Relaxed structures: LaCrO3

In LaCrO3, every Cr atom was replaced by V, Mn or Fe. Each began in the structure of LaCrO3, and the atoms and the lattice relaxed within its symmetry.

LaCrO3 (Imma), spin-polarized, relaxed in PBEsol:
{"group": "Imma", "cell": {"a": 5.409, "b": 7.651, "c": 5.488}, "sites": [["Cr", "4a", 0, 0, 0], ["La", "4e", 0, 0.25, 0.495], ["O", "4e", 0, 0.25, 0.9313], ["O", "8g", 0.25, 0.0371, 0.25]]}

LaVO3 (C2/m), spin-polarized, relaxed in r2SCAN:
{"group": "C2/m", "cell": {"a": 9.603, "b": 5.493, "c": 5.609, "beta": 125.72}, "sites": [["La", "4i", 0.25, 0, 0.7426], ["O", "4i", 0.2499, 0, 0.1706], ["O", "8j", 0.0415, 0.25, 0.2916], ["V", "2a", 0, 0, 0], ["V", "2d", 0, 0.5, 0.5]]}

LaVO3 (started in C2/m), spin-polarized, relaxed in PBEsol (doubtful: it relaxed to a cell whose proportions differ from the given one's by over 8%):
{"group": "Imma", "cell": {"a": 5.434, "b": 7.681, "c": 5.504}, "sites": [["La", "4e", 0, 0.25, 0.4965], ["O", "4e", 0, 0.25, 0.9399], ["O", "8g", 0.25, 0.0316, 0.25], ["V", "4a", 0, 0, 0]]}

LaMnO3 (C2/m), spin-polarized, not the ground state, unstable to distortion according to a learned potential, relaxed in r2SCAN:
{"group": "C2/m", "cell": {"a": 9.54, "b": 5.474, "c": 5.577, "beta": 123.54}, "sites": [["La", "4i", 0.2459, 0.5, 0.2361], ["Mn", "2a", 0, 0, 0], ["Mn", "2d", 0, 0.5, 0.5], ["O", "4i", 0.2304, 0.5, 0.6457], ["O", "8j", 0.0469, 0.2437, 0.8081]]}

LaMnO3 (C2/m), spin-polarized, not the ground state, unstable to distortion according to a learned potential, relaxed in PBEsol:
{"group": "C2/m", "cell": {"a": 9.475, "b": 5.407, "c": 5.514, "beta": 123.73}, "sites": [["La", "4i", 0.2465, 0.5, 0.2373], ["Mn", "2a", 0, 0, 0], ["Mn", "2d", 0, 0.5, 0.5], ["O", "4i", 0.2327, 0.5, 0.6492], ["O", "8j", 0.0463, 0.2447, 0.8053]]}

LaFeO3 (Imma), spin-polarized, relaxed in r2SCAN:
{"group": "Imma", "cell": {"a": 5.525, "b": 7.834, "c": 5.587}, "sites": [["Fe", "4a", 0, 0, 0], ["La", "4e", 0, 0.25, 0.5079], ["O", "4e", 0, 0.25, 0.0821], ["O", "8g", 0.25, 0.0448, 0.75]]}

LaVO3 (Imma), held on the lattice of LaCrO3, spin-polarized, relaxed in r2SCAN:
{"group": "Imma", "cell": {"a": 5.468, "b": 7.735, "c": 5.536}, "sites": [["La", "4e", 0, 0.25, 0.4929], ["O", "4e", 0, 0.25, 0.9232], ["O", "8g", 0.25, 0.0396, 0.25], ["V", "4a", 0, 0, 0]]}

LaVO3 (Imma), held on the lattice of LaCrO3, spin-polarized, relaxed in PBEsol:
{"group": "Imma", "cell": {"a": 5.409, "b": 7.651, "c": 5.488}, "sites": [["La", "4e", 0, 0.25, 0.4972], ["O", "4e", 0, 0.25, 0.9417], ["O", "8g", 0.25, 0.0305, 0.25], ["V", "4a", 0, 0, 0]]}
